Crystal record: MgCdSnO3 (P3m1)

MgCdSnO3 was modelled from MgCdZnO3 (P3m1; itself made from ZnO by substitution) by replacing Zn by Sn.

PBEsol: plane-wave DFT (VASP), gave the structure
HSE06@PBE: hybrid DFT (GPAW), at the PBEsol geometry
HSE06: hybrid DFT (VASP), at the PBEsol geometry

Computing times, on virtual CPUs of a shared server
Method | k-points | One run
PBEsol (VASP) | 12×12×2 | not given
HSE06@PBE (GPAW) | 7×7×1 | 4.6 min on 6 CPUs
HSE06 (VASP) | 7×7×1 | not given
One run is the wall time to compute the 12-atom cell from scratch, at fixed geometry with those k-points, plus any analysis of its bands, orbitals and charges, which differs between methods.

A machine-learned potential finds that this structure, once disturbed, distorts and gains at least 105 meV per atom. The HSE06@PBE k-mesh misses a band edge, which was reached by a step of 0.12 eV along the PBEsol bands. The HSE06 k-mesh misses a band edge, which was reached by a step of 0.12 eV along the PBEsol bands.

Property | Method and value
Band gap (eV) | PBEsol gives 0.18, HSE06@PBE gives 0.66, HSE06 gives 0.86
Formation energy (eV/atom) | PBEsol gives −1.518
Volume per atom (Å³) | PBEsol gives 15.31

mBJ in the program VASP has no result, as it failed a test of convergence. The machine-learned potential MACE-MPA-0 has no result, as it relaxes the crystal to another structure.

The crystal is trigonal (P3m1). Its primitive cell in extended XYZ format, in Å:
12
Lattice="3.4092 0 0 -1.7046 2.9524 0 0 0 18.2468" pbc="T T T"
O 0 0 4.939
O 1.705 0.984 1.867
O 0 0 11.507
O 1.705 0.984 8.047
O 0 0 17.617
O 1.705 0.984 15.131
Mg 1.705 0.984 18.147
Mg 0 0 15.656
Sn 0 0 9.174
Sn 1.705 0.984 12.729
Cd 0 0 2.735
Cd 1.705 0.984 5.812

Mg has 4 O at 1.96 to 2.04 Å; Cd has 4 O at 2.15 to 2.24 Å; Sn has 4 O at 2.27 to 2.40 Å.